Relaxed structures: Ge

Films of Ge with (11-20) faces were cut to different thicknesses. Hydrogen caps every broken bond. The in-plane lattice was held at the bulk's, and all atoms relaxed.

The (11-20) surface of Ge (P63/mmc), 4.0 Å film, hydrogen-capped, relaxed in r2SCAN (VASP):
16
Lattice="6.5957 0 0 0 6.9168 0 0 0 17.5531" pbc="T T F"
H 3.366 1.857 6.552
H 6.528 1.857 6.552
H 0.068 5.06 6.552
H 3.23 5.06 6.552
Ge 0.43 1.134 7.814
Ge 2.867 1.134 7.814
Ge 3.728 5.783 7.814
Ge 6.165 5.783 7.814
Ge 3.728 2.324 9.739
Ge 6.165 2.324 9.739
Ge 0.43 4.592 9.739
Ge 2.867 4.592 9.739
H 0.068 1.601 11.001
H 3.23 1.601 11.001
H 3.366 5.315 11.001
H 6.528 5.315 11.001

The (11-20) surface of Ge (P63/mmc), 4.0 Å film, hydrogen-capped, relaxed in PBE (VASP):
16
Lattice="6.7111 0 0 0 7.0626 0 0 0 17.5531" pbc="T T F"
H 3.413 1.876 6.517
H 6.654 1.876 6.517
H 0.057 5.187 6.517
H 3.298 5.187 6.517
Ge 0.441 1.15 7.808
Ge 2.915 1.15 7.808
Ge 3.796 5.913 7.808
Ge 6.27 5.913 7.808
Ge 3.796 2.382 9.745
Ge 6.27 2.382 9.745
Ge 0.441 4.681 9.745
Ge 2.915 4.681 9.745
H 0.057 1.655 11.036
H 3.298 1.655 11.036
H 3.413 5.407 11.036
H 6.654 5.407 11.036

The (11-20) surface of Ge (P63/mmc), 6.0 Å film, hydrogen-capped, relaxed in r2SCAN (VASP):
20
Lattice="6.5957 0 0 0 6.9168 0 0 0 19.5617" pbc="T T F"
H 3.369 1.863 6.558
H 6.525 1.863 6.558
H 0.071 5.053 6.558
H 3.227 5.053 6.558
Ge 0.428 1.14 7.822
Ge 2.87 1.14 7.822
Ge 3.726 5.777 7.822
Ge 6.168 5.777 7.822
Ge 3.717 2.311 9.781
Ge 6.177 2.311 9.781
Ge 0.419 4.606 9.781
Ge 2.879 4.606 9.781
Ge 0.428 1.14 11.74
Ge 2.87 1.14 11.74
Ge 3.726 5.777 11.74
Ge 6.168 5.777 11.74
H 3.369 1.863 13.003
H 6.525 1.863 13.003
H 0.071 5.053 13.003
H 3.227 5.053 13.003

The (11-20) surface of Ge (P63/mmc), 6.0 Å film, hydrogen-capped, relaxed in PBE (VASP):
20
Lattice="6.7111 0 0 0 7.0626 0 0 0 19.5617" pbc="T T F"
H 3.419 1.884 6.507
H 6.648 1.884 6.507
H 0.063 5.179 6.507
H 3.293 5.179 6.507
Ge 0.437 1.157 7.8
Ge 2.918 1.157 7.8
Ge 3.793 5.906 7.8
Ge 6.274 5.906 7.8
Ge 3.781 2.363 9.781
Ge 6.285 2.363 9.781
Ge 0.426 4.699 9.781
Ge 2.93 4.699 9.781
Ge 0.437 1.157 11.762
Ge 2.918 1.157 11.762
Ge 3.793 5.906 11.762
Ge 6.274 5.906 11.762
H 3.419 1.884 13.055
H 6.648 1.884 13.055
H 0.063 5.179 13.055
H 3.293 5.179 13.055

The (11-20) surface of Ge (P63/mmc), 8.0 Å film, hydrogen-capped, relaxed in r2SCAN (VASP):
24
Lattice="6.5957 0 0 0 6.9168 0 0 0 21.5704" pbc="T T F"
H 3.369 1.867 6.566
H 6.525 1.867 6.566
H 0.071 5.05 6.566
H 3.227 5.05 6.566
Ge 0.428 1.138 7.827
Ge 2.87 1.138 7.827
Ge 3.726 5.778 7.827
Ge 6.168 5.778 7.827
Ge 3.715 2.307 9.792
Ge 6.179 2.307 9.792
Ge 0.417 4.61 9.792
Ge 2.881 4.61 9.792
Ge 0.417 1.152 11.779
Ge 2.881 1.152 11.779
Ge 3.715 5.765 11.779
Ge 6.179 5.765 11.779
Ge 3.726 2.32 13.743
Ge 6.168 2.32 13.743
Ge 0.428 4.597 13.743
Ge 2.87 4.597 13.743
H 0.071 1.591 15.004
H 3.227 1.591 15.004
H 3.369 5.325 15.004
H 6.525 5.325 15.004

The (11-20) surface of Ge (P63/mmc), 8.0 Å film, hydrogen-capped, relaxed in PBE (VASP):
24
Lattice="6.7111 0 0 0 7.0626 0 0 0 21.5704" pbc="T T F"
H 3.42 1.889 6.497
H 6.647 1.889 6.497
H 0.064 5.173 6.497
H 3.291 5.173 6.497
Ge 0.438 1.155 7.786
Ge 2.918 1.155 7.786
Ge 3.794 5.907 7.786
Ge 6.273 5.907 7.786
Ge 3.779 2.357 9.775
Ge 6.288 2.357 9.775
Ge 0.423 4.705 9.775
Ge 2.933 4.705 9.775
Ge 0.423 1.174 11.795
Ge 2.933 1.174 11.795
Ge 3.779 5.889 11.795
Ge 6.288 5.889 11.795
Ge 3.794 2.376 13.784
Ge 6.273 2.376 13.784
Ge 0.438 4.686 13.784
Ge 2.918 4.686 13.784
H 0.064 1.642 15.073
H 3.291 1.642 15.073
H 3.42 5.42 15.073
H 6.647 5.42 15.073

The (11-20) surface of Ge (P63/mmc), 10.0 Å film, hydrogen-capped, relaxed in r2SCAN (VASP):
28
Lattice="6.5957 0 0 0 6.9168 0 0 0 23.579" pbc="T T F"
H 3.369 1.865 6.573
H 6.525 1.865 6.573
H 0.071 5.052 6.573
H 3.227 5.052 6.573
Ge 0.428 1.138 7.834
Ge 2.87 1.138 7.834
Ge 3.726 5.779 7.834
Ge 6.167 5.779 7.834
Ge 3.715 2.308 9.798
Ge 6.178 2.308 9.798
Ge 0.417 4.609 9.798
Ge 2.881 4.609 9.798
Ge 0.415 1.155 11.79
Ge 2.883 1.155 11.79
Ge 3.713 5.762 11.79
Ge 6.181 5.762 11.79
Ge 3.715 2.308 13.781
Ge 6.178 2.308 13.781
Ge 0.417 4.609 13.781
Ge 2.881 4.609 13.781
Ge 0.428 1.138 15.745
Ge 2.87 1.138 15.745
Ge 3.726 5.779 15.745
Ge 6.167 5.779 15.745
H 3.369 1.865 17.006
H 6.525 1.865 17.006
H 0.071 5.052 17.006
H 3.227 5.052 17.006

The (11-20) surface of Ge (P63/mmc), 10.0 Å film, hydrogen-capped, relaxed in PBE (VASP):
28
Lattice="6.7111 0 0 0 7.0626 0 0 0 23.579" pbc="T T F"
H 3.42 1.888 6.485
H 6.646 1.888 6.485
H 0.065 5.174 6.485
H 3.291 5.174 6.485
Ge 0.438 1.155 7.774
Ge 2.918 1.155 7.774
Ge 3.794 5.908 7.774
Ge 6.273 5.908 7.774
Ge 3.779 2.359 9.763
Ge 6.288 2.359 9.763
Ge 0.424 4.703 9.763
Ge 2.932 4.703 9.763
Ge 0.421 1.179 11.79
Ge 2.935 1.179 11.79
Ge 3.776 5.884 11.79
Ge 6.29 5.884 11.79
Ge 3.779 2.359 13.816
Ge 6.288 2.359 13.816
Ge 0.424 4.703 13.816
Ge 2.932 4.703 13.816
Ge 0.438 1.155 15.805
Ge 2.918 1.155 15.805
Ge 3.794 5.908 15.805
Ge 6.273 5.908 15.805
H 3.42 1.888 17.094
H 6.646 1.888 17.094
H 0.065 5.174 17.094
H 3.291 5.174 17.094
